Crystal record: Mg2Be2Zn3S7 (Cm)

Mg2Be2Zn3S7 was built from Mg2Cd2Zn3S7 (Cm; itself made from ZnS by substitution) by replacing Cd by Be.

How was it computed?
r2SCAN: meta-GGA DFT (VASP), gave the structure
G0W0@r2SCAN: many-body GW (VASP), at the r2SCAN geometry
PBEsol: plane-wave DFT (VASP), relaxed for itself

Computing times, on virtual CPUs of a shared Intel Xeon server
Method | k-points | One run
r2SCAN (VASP) | 6×5×6 | 6 min on 8 CPUs
PBEsol (VASP) | 6×5×6 | 3.4 min on 2 CPUs
HSE06 (VASP) | 4×3×4 | 8.5 min on 16 CPUs
G0W0@r2SCAN (VASP) | 3×2×3 | 44 min on 16 CPUs
One run is the wall time to compute the 14-atom cell from scratch, at fixed geometry with those k-points, plus any analysis of its bands, orbitals and charges, which differs between methods.

The G0W0@r2SCAN gap is rough, as its basis and k-mesh aren't fully converged. The formation energy's elemental references include the S8 molecule.

Where are the atoms?
The crystal is monoclinic (Cm). Its primitive cell in fractional coordinates:
a, b, c = 3.734, 5.362, 13.528 Å; α, β, γ = 101.41°, 97.93°, 90°
Mg 0.9993 0.0017 0.9986
Mg 0.7101 0.7088 0.4202
S 0.4949 0.7134 0.9898
S 0.0779 0.3228 0.1558
S 0.6391 0.9308 0.2783
S 0.2104 0.426 0.4207
S 0.7878 0.0277 0.5756
S 0.3622 0.6008 0.7244
S 0.9274 0.2161 0.8549
Zn 0.5724 0.577 0.1448
Zn 0.2878 0.2841 0.5757
Zn 0.8612 0.861 0.7224
Be 0.1421 0.1487 0.2843
Be 0.4273 0.4308 0.8546

What does the calculation predict?
Property | r2SCAN | G0W0@r2SCAN | PBEsol
Band gap (eV) | 3.56 | 4.55 | 2.90
Formation energy (eV/atom) | −1.207 | n/a | −1.032
Volume per atom (Å³) | 18.77 | n/a | 18.51
Harmonic-mean electron mass (m_e) | 0.437 | n/a | 0.239

In r2SCAN the gap is direct; the valence edge is mainly S p.

What is known of its stability?
At 0 K, the machine-learned potential MACE-MPA-0 finds no imaginary vibration in a supercell of 56 atoms.